Computed properties of La3Si2CO9F3 (Amm2)

La3Si2CO9F3 was modelled from LaCO3F (P-62m) by replacing 66.7% of the C by Si in an ordered pattern.

How was it computed?
VASP relaxed the cell in r2SCAN, with PBE PAW potentials (C, O, F, Si, La), a 520 eV cutoff, Gaussian smearing of 0.02 eV. That geometry also served for the hybrid HSE06 (VASP). A copy was also relaxed with PBEsol (VASP).

Computing times, on virtual CPUs of a shared AMD EPYC server
Method | k-points | One run
r2SCAN (VASP) | 3×3×4 | 2.3 min on 16 CPUs
PBEsol (VASP) | 3×3×4 | 4.5 min on 2 CPUs
HSE06 (VASP) | 2×2×2 | 3.8 min on 12 CPUs
HSE06+BSE (VASP) | 4×4×4 | 29 min on 16 CPUs
One run is the wall time to compute the 18-atom cell from scratch, at fixed geometry with those k-points, plus any analysis of its bands, orbitals and charges, which differs between methods. The time of a method with +BSE in its name includes its semilocal bands and screening, but not the run whose gap it borrows.

The cell's proportions changed by 23% as it relaxed. A machine-learned potential finds that this structure, once disturbed, distorts and gains at least 134 meV per atom. The formation energy's elemental references include diamond-cubic C.

Where are the atoms?
data_La3Si2CO9F3
_symmetry_space_group_name_H-M 'Amm2'
_symmetry_Int_Tables_number 38
_cell_length_a 5.514
_cell_length_b 13.149
_cell_length_c 6.541
_cell_angle_alpha 90
_cell_angle_beta 90
_cell_angle_gamma 90
loop_
_atom_site_label
_atom_site_fract_x
_atom_site_fract_y
_atom_site_fract_z
Si1 0.5 0.1967 0.1538
C1 0.5 0 0.5773
O1 0.5 0.2688 0.3731
O2 0.5 0 0.3812
O3 0.2373 0.1486 0.1535
O4 0.2927 0 0.6729
F1 0 0 0.9769
F2 0 0.3337 0.0043
La1 0 0.3345 0.3548
La2 0 0 0.3329

What does the calculation predict?
Property | r2SCAN | HSE06 | PBEsol
Band gap (eV) | 3.54 | 4.73 | 2.87
Formation energy (eV/atom) | −3.223 | n/a | −3.025
Volume per atom (Å³) | 13.17 | n/a | 12.98
Harmonic-mean electron mass (m_e) | 0.731 | n/a | 0.730

In r2SCAN the gap is direct; the valence edge is mainly O p; the conduction edge is mainly Si p, O s and Si s. mBJ in the program VASP has no result, as it failed a test of convergence. Excitons were added by the Bethe-Salpeter equation (HSE06+BSE, in VASP), on PBEsol bands moved rigidly to the gap of HSE06. The equation's k-mesh and limited bands can put its refractive index 5% off, or 10% near the absorption edge. HSE06's gap is often 1 to 3 eV too narrow in a wide-gap crystal, and about 1 eV in a thin film, which puts the excitons too low by as much, and an index up to 15% too high. In HSE06+BSE, the mean refractive index at 589 nm is 1.83.